Relaxed structures: TiAl2

In TiAl2, one Al atom in 16 (next to 8 Al and 4 Ti) was replaced by Co or Ni. All runs used one cell of 24 atoms, in which the atoms and the lattice relaxed.

TiAl2 (I41/amd), relaxed in LDA (CP2K):
{"group": "I4_1/amd", "origin": 2, "cell": {"a": 3.884, "c": 23.833}, "sites": [["Al", "8e", 0, 0.25, 0.125], ["Al", "8e", 0, 0.25, 0.7885], ["Ti", "8e", 0, 0.25, 0.2971]]}

Co substituting for Al (next to 8 Al and 4 Ti) in TiAl2 (I41/amd), 1 in 16, relaxed in r2SCAN (our DFT code):
24
Lattice="-3.9237 3.9269 0 -3.9236 -3.9268 0 1.9618 1.9634 12.0003" pbc="T T T"
Al -3.923 -1.966 0.005
Al -5.888 0 0.002
Al -1.959 0 0.002
Al -3.924 1.966 0.005
Ti -3.924 0 1.915
Ti 0 0 1.915
Al -1.962 -1.963 2.124
Al -1.962 1.963 2.093
Al -5.886 -0.06 4.043
Al -1.961 0.06 4.043
Ti -3.918 -1.962 4.148
Ti -3.929 1.962 4.148
Co -1.962 1.963 5.89
Al -1.962 -1.963 6.006
Al -3.924 0 6.006
Al 0 0 6.005
Ti -3.941 1.964 7.877
Ti 0.018 1.963 7.877
Al -1.962 0.07 7.957
Al -1.962 3.857 7.957
Al -3.924 0 9.894
Al 0 0 9.893
Ti -1.962 -1.963 10.087
Ti -1.962 1.963 10.11

Co substituting for Al (next to 8 Al and 4 Ti) in TiAl2 (I41/amd), 1 in 16, relaxed in PBEsol (our DFT code):
24
Lattice="-3.9086 3.9091 0 -3.9085 -3.909 0 1.9543 1.9545 11.9763" pbc="T T T"
Al -3.908 -1.957 0.002
Al -5.865 0.001 0.006
Al -1.952 -0.001 0.006
Al -3.909 1.957 0.002
Ti -3.909 0 1.912
Ti 0 0 1.913
Al -1.954 -1.955 2.124
Al -1.954 1.955 2.092
Al -5.863 -0.064 4.033
Al -1.954 0.064 4.033
Ti -3.898 -1.953 4.137
Ti -3.919 1.953 4.137
Co -1.954 1.955 5.875
Al -1.954 -1.955 5.991
Al -3.909 0 5.996
Al 0 0 5.995
Al -1.955 0.079 7.942
Ti -3.936 1.955 7.865
Ti 0.027 1.954 7.865
Al -1.954 3.83 7.942
Al -3.909 0 9.871
Al 0 0 9.87
Ti -1.954 -1.955 10.065
Ti -1.954 1.955 10.091

Co substituting for Al (next to 8 Al and 4 Ti) in TiAl2 (I41/amd), 1 in 16, relaxed in SOGGA (VASP):
24
Lattice="-3.9038 3.9028 0 -3.9038 -3.9027 0 1.9519 1.9514 11.9571" pbc="T T T"
Al -3.903 -1.954 0.002
Al -5.858 0.001 0.005
Al -1.949 -0.001 0.005
Al -3.904 1.954 0.002
Ti -3.904 0 1.911
Ti 0 0 1.912
Al -1.952 -1.951 2.116
Al -1.952 1.951 2.086
Al -5.856 -0.064 4.028
Al -1.951 0.064 4.028
Ti -3.892 -1.95 4.127
Ti -3.915 1.95 4.127
Co -1.952 1.951 5.878
Al -1.952 -1.951 5.981
Al -3.904 0 5.985
Al 0 0 5.984
Al -1.952 0.077 7.927
Ti -3.929 1.952 7.852
Ti 0.025 1.951 7.852
Al -1.952 3.826 7.927
Al -3.904 0 9.858
Al 0 0 9.857
Ti -1.952 -1.951 10.046
Ti -1.952 1.951 10.072

Co substituting for Al (next to 8 Al and 4 Ti) in TiAl2 (I41/amd), 1 in 16, relaxed in HSE06 (our DFT code):
24
Lattice="-3.9194 3.9254 0 -3.9193 -3.9253 0 1.9597 1.9627 11.9933" pbc="T T T"
Al -3.919 -1.963 0.009
Al -5.88 -0.002 0.006
Al -1.958 0.002 0.006
Al -3.92 1.963 0.009
Ti -3.919 0 1.921
Ti 0 0 1.916
Al -1.96 -1.963 2.139
Al -1.96 1.963 2.102
Al -5.88 -0.063 4.033
Al -1.959 0.063 4.033
Ti -3.925 -1.961 4.157
Ti -3.913 1.961 4.157
Co -1.96 1.963 5.79
Al -1.96 -1.963 6.008
Al -3.919 0 6.011
Al 0 0 6.009
Ti -3.962 1.965 7.89
Ti 0.043 1.96 7.89
Al -1.96 0.091 7.954
Al -1.959 3.835 7.954
Al -3.919 0 9.882
Al 0 0 9.881
Ti -1.96 -1.963 10.08
Ti -1.96 1.963 10.101

Co substituting for Al (next to 8 Al and 4 Ti) in TiAl2 (I41/amd), 1 in 16, relaxed in LDA (CP2K):
24
Lattice="-3.8595 3.8603 0 -3.8594 -3.8602 0 1.9297 1.9301 11.8324" pbc="T T T"
Al -3.859 -1.932 0.004
Al -5.792 0.001 0.004
Al -1.927 0 0.004
Al -3.86 1.933 0.004
Ti -3.859 0 1.884
Ti 0 0 1.884
Al -1.93 -1.93 2.096
Al -1.93 1.93 2.067
Al -5.79 -0.063 3.986
Al -1.929 0.063 3.986
Ti -3.847 -1.929 4.09
Ti -3.872 1.929 4.09
Co -1.93 1.93 5.807
Al -1.93 -1.93 5.92
Al -3.859 0 5.923
Al 0 0 5.922
Al -1.93 0.079 7.844
Ti -3.888 1.931 7.767
Ti 0.028 1.93 7.767
Al -1.93 3.782 7.844
Al -3.859 0 9.754
Al 0 0 9.754
Ti -1.93 -1.93 9.949
Ti -1.93 1.93 9.975

Ni substituting for Al (next to 8 Al and 4 Ti) in TiAl2 (I41/amd), 1 in 16, relaxed in r2SCAN (our DFT code):
24
Lattice="-3.9359 3.913 0 -3.936 -3.9132 0 1.968 1.9566 12.0325" pbc="T T T"
Al -3.937 -1.957 0.004
Al -5.906 0 0.002
Al -1.966 0 0.002
Al -3.935 1.957 0.004
Ti -3.936 0 1.914
Ti 0 0 1.912
Al -1.968 -1.957 2.114
Al -1.968 1.957 2.097
Al -5.904 -0.068 4.04
Al -1.967 0.068 4.04
Ti -3.898 -1.956 4.131
Ti -3.974 1.956 4.131
Ni -1.968 1.957 5.939
Al -1.968 -1.957 6.024
Al -3.936 0 6.018
Al 0 0 6.017
Ti -3.978 1.957 7.914
Ti 0.042 1.956 7.914
Al -1.968 0.079 7.995
Al -1.968 3.834 7.995
Al -3.936 0 9.929
Al 0 0 9.93
Ti -1.968 -1.957 10.118
Ti -1.968 1.957 10.141

Ni substituting for Al (next to 8 Al and 4 Ti) in TiAl2 (I41/amd), 1 in 16, relaxed in PBEsol (our DFT code):
24
Lattice="-3.9201 3.8942 0 -3.9202 -3.8944 0 1.9601 1.9472 12.0111" pbc="T T T"
Al -3.921 -1.948 0.001
Al -5.883 0 0.006
Al -1.958 -0.001 0.006
Al -3.92 1.948 0.001
Ti -3.92 0 1.912
Ti 0 0 1.91
Al -1.96 -1.947 2.114
Al -1.96 1.947 2.096
Al -5.881 -0.071 4.031
Al -1.959 0.071 4.031
Ti -3.879 -1.946 4.122
Ti -3.961 1.946 4.122
Ni -1.96 1.947 5.923
Al -1.96 -1.947 6.01
Al -3.92 0 6.01
Al 0 0 6.009
Ti -3.969 1.948 7.902
Ti 0.049 1.947 7.902
Al -1.96 0.087 7.982
Al -1.96 3.808 7.982
Al -3.92 0 9.908
Al 0 0 9.908
Ti -1.96 -1.947 10.098
Ti -1.96 1.947 10.125

Ni substituting for Al (next to 8 Al and 4 Ti) in TiAl2 (I41/amd), 1 in 16, relaxed in SOGGA (VASP):
24
Lattice="-3.9144 3.8891 0 -3.9145 -3.8892 0 1.9573 1.9446 11.9926" pbc="T T T"
Al -3.915 -1.946 0.002
Al -5.874 0 0.005
Al -1.955 0 0.005
Al -3.914 1.946 0.002
Ti -3.914 0 1.911
Ti 0 0 1.91
Al -1.957 -1.945 2.107
Al -1.957 1.945 2.089
Al -5.872 -0.07 4.025
Al -1.957 0.07 4.025
Ti -3.874 -1.944 4.114
Ti -3.955 1.944 4.114
Ni -1.957 1.945 5.92
Al -1.957 -1.945 6.001
Al -3.914 0 6
Al 0 0 5.999
Ti -3.962 1.945 7.891
Ti 0.047 1.944 7.891
Al -1.957 0.085 7.969
Al -1.957 3.804 7.969
Al -3.914 0 9.896
Al 0 0 9.896
Ti -1.957 -1.945 10.08
Ti -1.957 1.945 10.107

Ni substituting for Al (next to 8 Al and 4 Ti) in TiAl2 (I41/amd), 1 in 16, relaxed in HSE06 (our DFT code):
24
Lattice="-3.9397 3.9071 0 -3.9402 -3.9076 0 1.9701 1.9538 12.0128" pbc="T T T"
Al -3.943 -1.953 0.007
Al -5.912 -0.001 0.002
Al -1.968 0 0.002
Al -3.937 1.952 0.007
Ti -3.94 0 1.918
Ti 0 0 1.913
Al -1.97 -1.954 2.123
Al -1.97 1.954 2.104
Al -5.911 -0.077 4.033
Al -1.969 0.077 4.033
Ti -3.893 -1.953 4.118
Ti -3.987 1.953 4.118
Ni -1.97 1.954 5.91
Al -1.97 -1.954 6.017
Al -3.94 0 6.007
Al 0 0 6.006
Ti -4.004 1.954 7.913
Ti 0.064 1.953 7.913
Al -1.97 0.096 7.98
Al -1.97 3.811 7.98
Al -3.94 0 9.903
Al 0 0 9.904
Ti -1.97 -1.954 10.096
Ti -1.97 1.954 10.121

Ni substituting for Al (next to 8 Al and 4 Ti) in TiAl2 (I41/amd), 1 in 16, relaxed in LDA (CP2K):
24
Lattice="-3.8704 3.8457 0 -3.8705 -3.8458 0 1.9352 1.9229 11.8562" pbc="T T T"
Al -3.872 -1.924 0.004
Al -5.808 0.001 0.005
Al -1.933 -0.001 0.005
Al -3.869 1.924 0.004
Ti -3.87 0 1.884
Ti 0 0 1.882
Al -1.935 -1.923 2.089
Al -1.935 1.923 2.071
Al -5.806 -0.072 3.983
Al -1.935 0.072 3.983
Ti -3.83 -1.922 4.074
Ti -3.911 1.922 4.074
Ni -1.935 1.923 5.837
Al -1.935 -1.923 5.934
Al -3.87 0 5.93
Al 0 0 5.93
Ti -3.919 1.923 7.795
Ti 0.049 1.923 7.795
Al -1.935 0.087 7.875
Al -1.935 3.758 7.875
Al -3.87 0 9.781
Al 0 0 9.782
Ti -1.935 -1.923 9.972
Ti -1.935 1.923 9.998
